Relaxed structures: ZnGa2Te4

The Zn and Ga atoms of ZnGa2Te4 were arranged in different patterns on the sites that they share. All patterns used one cell of 14 atoms with 6 of these sites, and the atoms and the lattice relaxed.

ZnGa2Te4 (C2), relaxed in PBE (GPAW):
{"group": "C2", "cell": {"a": 8.568, "b": 11.994, "c": 6.062, "beta": 134.96}, "sites": [["Ga", "2a", 0, 0.5001, 0], ["Ga", "2b", 0, 0.25, 0.5], ["Te", "4c", 0.2331, 0.6333, 0.4979], ["Te", "4c", 0.2356, 0.8666, 0.969], ["Zn", "2a", 0, 0, 0]]}

ZnGa2Te4 (C2), relaxed in PBE+D3 (SIESTA):
{"group": "C2", "cell": {"a": 8.432, "b": 11.905, "c": 5.966, "beta": 134.95}, "sites": [["Ga", "2a", 0, 0.5001, 0], ["Ga", "2b", 0, 0.25, 0.5], ["Te", "4c", 0.2263, 0.6356, 0.4991], ["Te", "4c", 0.2277, 0.8644, 0.9544], ["Zn", "2a", 0, 0, 0]]}

ZnGa2Te4 (Fmm2), relaxed in PBE (GPAW):
{"group": "Fmm2", "cell": {"a": 8.477, "b": 8.486, "c": 12.187}, "sites": [["Ga", "8b", 0.25, 0.25, 0.5], ["Te", "8c", 0, 0.2323, 0.1339], ["Te", "8d", 0.2321, 0, 0.3661], ["Zn", "4a", 0, 0, 0.7501]]}

ZnGa2Te4 (Fmm2), relaxed in PBE+D3 (SIESTA):
{"group": "Fmm2", "cell": {"a": 8.418, "b": 8.423, "c": 11.897}, "sites": [["Ga", "8b", 0.25, 0.25, 0.5], ["Te", "8c", 0, 0.2264, 0.1371], ["Te", "8d", 0.2262, 0, 0.3629], ["Zn", "4a", 0, 0, 0.75]]}

ZnGa2Te4 (Ama2), relaxed in PBE (GPAW):
{"group": "Ama2", "cell": {"a": 8.588, "b": 8.56, "c": 12.024}, "sites": [["Ga", "4a", 0, 0, 0.5053], ["Ga", "4b", 0.25, 0.2368, 0.7503], ["Te", "4b", 0.25, 0.0118, 0.3664], ["Te", "4b", 0.25, 0.4797, 0.3679], ["Te", "8c", 0.0146, 0.2468, 0.133], ["Zn", "4a", 0, 0, 0.9942]]}

ZnGa2Te4 (Ama2), relaxed in PBE+D3 (SIESTA):
{"group": "Ama2", "cell": {"a": 8.485, "b": 8.418, "c": 11.909}, "sites": [["Ga", "4a", 0, 0, 0.505], ["Ga", "4b", 0.25, 0.2358, 0.7501], ["Te", "4b", 0.25, 0.0181, 0.3642], ["Te", "4b", 0.25, 0.4716, 0.3662], ["Te", "8c", 0.0214, 0.246, 0.1353], ["Zn", "4a", 0, 0, 0.9939]]}

ZnGa2Te4 (Aem2), relaxed in PBE (GPAW):
{"group": "Aem2", "cell": {"a": 8.578, "b": 8.571, "c": 11.998}, "sites": [["Ga", "4b", 0.5, 0, 0.4952], ["Ga", "4c", 0.2488, 0.25, 0.7499], ["Te", "4c", 0.0125, 0.25, 0.1346], ["Te", "4c", 0.4811, 0.25, 0.1324], ["Te", "8d", 0.2489, 0.016, 0.3665], ["Zn", "4a", 0, 0, 0.005]]}

ZnGa2Te4 (Aem2), relaxed in PBE+D3 (SIESTA):
{"group": "Aem2", "cell": {"a": 8.443, "b": 8.464, "c": 11.874}, "sites": [["Ga", "4b", 0.5, 0, 0.4963], ["Ga", "4c", 0.2426, 0.25, 0.7503], ["Te", "4c", 0.0244, 0.25, 0.1356], ["Te", "4c", 0.4787, 0.25, 0.1355], ["Te", "8d", 0.2482, 0.0232, 0.3641], ["Zn", "4a", 0, 0, 0.0042]]}
